Trigonal InSb4Te7 from first principles

The starting structure is a calculated one from the Alexandria database (agm006075930).

Method
We optimised the atoms and lattice with plane-wave r2SCAN+D3(BJ) in VASP, keeping the symmetry. For comparison we relaxed it with rev-vdW-DF2 (VASP).

Computing times, on virtual CPUs of a shared AMD EPYC server
Method | k-points | One run
r2SCAN+D3(BJ) (VASP) | 9×9×2 | not given
r2SCAN+D3(BJ) (GPAW) | 9×9×2 | 4.6 min on 8 CPUs
rev-vdW-DF2 (VASP) | 9×9×2 | not given
OFR2 (VASP) | 9×9×2 | not given
HSE06+D3(BJ) (VASP) | 8×8×2 | not given
One run is the wall time to compute the 12-atom cell from scratch, at fixed geometry with those k-points, plus any analysis of its bands, orbitals and charges, which differs between methods. HSE06+D3(BJ) (VASP) takes its exact exchange from every second k-point along each axis.

The density of states is a broadened average over interpolated bands, and can be 20% or more from the value at the Fermi level itself.

Structure
The crystal is trigonal (P-3m1). Its primitive cell in POSCAR format:
InSb4Te7
1.0
-2.1436 3.7127 0
-2.1436 -3.7127 0
0 0 24.1573
In Sb Te
1 4 7
Direct
0 0 0
0.3333 0.6667 0.1575
0.6667 0.3333 0.8425
0.3333 0.6667 0.4184
0.6667 0.3333 0.5816
0 0 0.5
0 0 0.2279
0 0 0.7721
0.3333 0.6667 0.6519
0.6667 0.3333 0.3481
0.3333 0.6667 0.9246
0.6667 0.3333 0.0754

Properties
Method | Formation energy (eV/atom) | Volume per atom (Å³) | Density of states within 0.4 eV of E_F (states/eV per atom)
r2SCAN+D3(BJ) | −0.167 | 32.04 | 0.23
rev-vdW-DF2 | −0.147 | 32.18 | 0.28

It has no band gap in r2SCAN+D3(BJ), and the states at the Fermi level are mainly Te p and In s. It has none in HSE06+D3(BJ) either.